Relaxed structures: Ag2ZnSiS4

In Ag2ZnSiS4, every Ag atom was replaced by Na or Au. Each began in the structure of Ag2ZnSiS4, and the atoms and the lattice relaxed within its symmetry.

Ag2ZnSiS4 (Pc), relaxed in r2SCAN (VASP):
{"group": "Pc", "cell": {"a": 6.424, "b": 6.55, "c": 10.151, "beta": 128.82}, "sites": [["Ag", "2a", 0.0005, 0.1535, 0.0002], ["Ag", "2a", 0.7663, 0.3203, 0.2521], ["S", "2a", 0.1833, 0.3408, 0.281], ["S", "2a", 0.3874, 0.1263, 0.9924], ["S", "2a", 0.5911, 0.3156, 0.7268], ["S", "2a", 0.8464, 0.1992, 0.5177], ["Si", "2a", 0.502, 0.1839, 0.5047], ["Zn", "2a", 0.2578, 0.3135, 0.7572]]}

Na2ZnSiS4 (Pc), relaxed in PBEsol (GPAW):
{"group": "Pc", "cell": {"a": 6.187, "b": 6.264, "c": 10.959, "beta": 124.09}, "sites": [["Na", "2a", 0.2225, 0.2887, 0.2502], ["Na", "2a", 0.9581, 0.2007, 0.4914], ["S", "2a", 0.164, 0.285, 0.7904], ["S", "2a", 0.4463, 0.1399, 0.5255], ["S", "2a", 0.6072, 0.3415, 0.1969], ["S", "2a", 0.82, 0.2319, 0.9715], ["Si", "2a", 0.5034, 0.1889, 0.9965], ["Zn", "2a", 0.7489, 0.3022, 0.7453]]}

Au2ZnSiS4 (Pc), relaxed in PBEsol (GPAW):
{"group": "Pc", "cell": {"a": 6.254, "b": 6.458, "c": 10.522, "beta": 126.33}, "sites": [["Au", "2a", 0.4386, 0.2368, 0.315], ["Au", "2a", 0.9988, 0.0476, 0.5912], ["S", "2a", 0.1215, 0.3374, 0.7536], ["S", "2a", 0.3538, 0.1113, 0.4902], ["S", "2a", 0.6028, 0.3583, 0.1824], ["S", "2a", 0.7888, 0.2578, 0.9565], ["Si", "2a", 0.458, 0.201, 0.9673], ["Zn", "2a", 0.7081, 0.282, 0.7116]]}

Na2ZnSiS4 (Pc), held on the lattice of Ag2ZnSiS4, relaxed in r2SCAN (VASP):
{"group": "Pc", "cell": {"a": 6.424, "b": 6.549, "c": 10.151, "beta": 128.82}, "sites": [["Na", "2a", 0.0193, 0.154, 0.0276], ["Na", "2a", 0.7321, 0.3244, 0.229], ["S", "2a", 0.1976, 0.3697, 0.2992], ["S", "2a", 0.3681, 0.1044, 0.9718], ["S", "2a", 0.6026, 0.2984, 0.7343], ["S", "2a", 0.8422, 0.2186, 0.5123], ["Si", "2a", 0.5094, 0.1968, 0.5067], ["Zn", "2a", 0.2632, 0.3011, 0.7513]]}

Na2ZnSiS4 (Pc), held on the lattice of Ag2ZnSiS4, relaxed in PBEsol (GPAW):
{"group": "Pc", "cell": {"a": 6.376, "b": 6.523, "c": 10.033, "beta": 129.1}, "sites": [["Na", "2a", 0.047, 0.1463, 0.0564], ["Na", "2a", 0.7031, 0.3268, 0.204], ["S", "2a", 0.1964, 0.3934, 0.313], ["S", "2a", 0.3392, 0.089, 0.9541], ["S", "2a", 0.63, 0.2902, 0.7509], ["S", "2a", 0.8359, 0.2275, 0.4999], ["Si", "2a", 0.5154, 0.2048, 0.5102], ["Zn", "2a", 0.2677, 0.2955, 0.7438]]}
